Relaxed structures: NaLiTa2O6

In NaLiTa2O6, every O atom was replaced by S or Se. Each began in the structure of NaLiTa2O6, and the atoms and the lattice relaxed within its symmetry.

NaLiTa2O6 (Cmmm), unstable to distortion according to a learned potential, relaxed in r2SCAN (VASP):
{"group": "Cmmm", "cell": {"a": 7.661, "b": 7.699, "c": 3.943}, "sites": [["Li", "2c", 0, 0.5, 0.5], ["Na", "2d", 0, 0, 0.5], ["O", "4f", 0.25, 0.25, 0.5], ["O", "4g", 0.1852, 0.5, 0], ["O", "4i", 0, 0.1876, 0], ["Ta", "4e", 0.25, 0.25, 0]]}

NaLiTa2O6 (Cmmm), unstable to distortion according to a learned potential, relaxed in TPSS (VASP):
{"group": "Cmmm", "cell": {"a": 7.71, "b": 7.752, "c": 3.965}, "sites": [["Li", "2c", 0, 0.5, 0.5], ["Na", "2d", 0, 0, 0.5], ["O", "4f", 0.25, 0.25, 0.5], ["O", "4g", 0.1863, 0.5, 0], ["O", "4i", 0, 0.1892, 0], ["Ta", "4e", 0.25, 0.25, 0]]}

NaLiTa2S6 (Cmmm), unstable to distortion according to a learned potential, relaxed in PBEsol (VASP):
{"group": "Cmmm", "cell": {"a": 9.027, "b": 9.037, "c": 4.819}, "sites": [["Li", "2c", 0, 0.5, 0.5], ["Na", "2d", 0, 0, 0.5], ["S", "4f", 0.25, 0.25, 0.5], ["S", "4g", 0.1543, 0.5, 0], ["S", "4i", 0, 0.1589, 0], ["Ta", "4e", 0.25, 0.25, 0]]}

NaLiTa2S6 (Cmmm), unstable to distortion according to a learned potential, relaxed in TPSS (VASP):
{"group": "Cmmm", "cell": {"a": 9.171, "b": 9.202, "c": 4.844}, "sites": [["Li", "2c", 0, 0.5, 0.5], ["Na", "2d", 0, 0, 0.5], ["S", "4f", 0.25, 0.25, 0.5], ["S", "4g", 0.1599, 0.5, 0], ["S", "4i", 0, 0.165, 0], ["Ta", "4e", 0.25, 0.25, 0]]}

NaLiTa2Se6 (Cmmm), unstable to distortion according to a learned potential, relaxed in PBEsol (VASP):
{"group": "Cmmm", "cell": {"a": 9.483, "b": 9.496, "c": 5.057}, "sites": [["Li", "2c", 0, 0.5, 0.5], ["Na", "2d", 0, 0, 0.5], ["Se", "4f", 0.25, 0.25, 0.5], ["Se", "4g", 0.1536, 0.5, 0], ["Se", "4i", 0, 0.1574, 0], ["Ta", "4e", 0.25, 0.25, 0]]}

NaLiTa2Se6 (Cmmm), unstable to distortion according to a learned potential, relaxed in TPSS (VASP):
{"group": "Cmmm", "cell": {"a": 9.614, "b": 9.634, "c": 5.092}, "sites": [["Li", "2c", 0, 0.5, 0.5], ["Na", "2d", 0, 0, 0.5], ["Se", "4f", 0.25, 0.25, 0.5], ["Se", "4g", 0.1569, 0.5, 0], ["Se", "4i", 0, 0.161, 0], ["Ta", "4e", 0.25, 0.25, 0]]}
